Ag2Cu4Pt3Sn3 (P3m1)

This crystal was built from Ag2Cu4Ni3Sn3 (P3m1; itself made from Cu3Sn by substitution) by replacing Ni by Pt.

The geometry is from PBEsol (VASP, 500 eV cutoff) under symmetry constraints. Values from the machine-learned potential PET-OMat-S follow a separate relaxation.

Computing times, on virtual CPUs of a shared Intel Xeon server
Method | k-points | One run
PBEsol (VASP) | 9×9×3 | 2.2 min on 4 CPUs
r2SCAN (VASP) | 9×9×3 | 6.4 min on 4 CPUs
PET-OMat-S | n/a | under 1 s on 1 CPU
One run is the wall time to compute the 12-atom cell from scratch, at fixed geometry with those k-points, plus any analysis of its bands, orbitals and charges, which differs between methods.

A machine-learned potential finds that this structure, once disturbed, distorts and gains at least 12 meV per atom. The density of states is a broadened average over interpolated bands, and can be 20% or more from the value at the Fermi level itself.

The crystal is trigonal (P3m1). Its primitive cell in POSCAR format:
Ag2Cu4Pt3Sn3
1.0
4.4846 0 0
-2.2423 3.8838 0
0 0 10.9215
Pt Cu Ag Sn
3 4 2 3
Direct
0.6667 0.3333 0.3846
0.3333 0.6667 0.6239
0.3333 0.6667 0.0968
0.3333 0.6667 0.8549
0 0 0.7601
0.6667 0.3333 0.1491
0 0 0.2436
0.6667 0.3333 0.8965
0 0 0.5
0 0 0.0044
0.6667 0.3333 0.6427
0.3333 0.6667 0.3435

Property | PBEsol | PET-OMat-S
Formation energy (eV/atom) | −0.139 | −0.134
Volume per atom (Å³) | 15.85 | 16.67
Density of states within 0.4 eV of E_F (states/eV per atom) | 0.31 | n/a

It has no band gap in PBEsol.

At 0 K, PET-OMat-S finds a vibration that is very soft or unstable.